Computed properties of Ta2Sn3S2Se8 (P3m1)

The starting structure is that of SnSe2 (P-3m1), with 2/5 of the Sn replaced by Ta and 1/5 of the Se replaced by S in one ordered arrangement.

VASP relaxed the cell in r2SCAN+rVV10, with PBE PAW potentials (S, Se, Sn_d, Ta_pv), a 500 eV cutoff, Gaussian smearing of 0.1 eV. That geometry also served for the hybrid HSE06 (VASP). A copy was also relaxed with rev-vdW-DF2 (VASP).

Computing times, on virtual CPUs of a shared Intel Xeon server
Method | k-points | One run
r2SCAN+rVV10 (VASP) | 9×9×1 | 4.4 min on 16 CPUs
rev-vdW-DF2 (VASP) | 9×9×1 | 2.3 min on 8 CPUs
r2SCAN (VASP) | 9×9×1 | 34 min on 2 CPUs
TASK (VASP) | 9×9×1 | 7.1 min on 2 CPUs
HSE06 (VASP) | 8×8×1 | 53 min on 16 CPUs
One run is the wall time to compute the 15-atom cell from scratch, at fixed geometry with those k-points, plus any analysis of its bands, orbitals and charges, which differs between methods. HSE06 (VASP) takes its exact exchange from every second k-point along each axis.

The formation energy's elemental references include the S8 molecule. HSE06 tends to make a metal's bands too wide and its moments too large, so a GGA is often nearer to measurement. The density of states is a broadened average over interpolated bands, and can be 20% or more from the value at the Fermi level itself.

data_Ta2Sn3S2Se8
_symmetry_space_group_name_H-M 'P3m1'
_symmetry_Int_Tables_number 156
_cell_length_a 3.673
_cell_length_b 3.673
_cell_length_c 30.993
_cell_angle_alpha 90
_cell_angle_beta 90
_cell_angle_gamma 120
loop_
_atom_site_label
_atom_site_fract_x
_atom_site_fract_y
_atom_site_fract_z
S1 0.3333 0.6667 0.0508
S2 0.6667 0.3333 0.5491
Se1 0.6667 0.3333 0.1456
Se2 0.6667 0.3333 0.3442
Se3 0.3333 0.6667 0.246
Se4 0.3333 0.6667 0.4492
Se5 0.6667 0.3333 0.7521
Se6 0.3333 0.6667 0.649
Se7 0.6667 0.3333 0.956
Se8 0.3333 0.6667 0.8573
Sn1 0 0 0.3968
Sn2 0 0 0.5966
Sn3 0 0 0.8047
Ta1 0 0 0.0068
Ta2 0 0 0.1958

Method | Formation energy (eV/atom) | Volume per atom (Å³) | Density of states within 0.4 eV of E_F (states/eV per atom)
r2SCAN+rVV10 | −0.619 | 24.14 | 0.28
HSE06 | n/a | n/a | 0.19
rev-vdW-DF2 | −0.516 | 23.96 | 0.31

It has no band gap in r2SCAN+rVV10, and the states at the Fermi level are mainly Ta d. It has none in HSE06 either.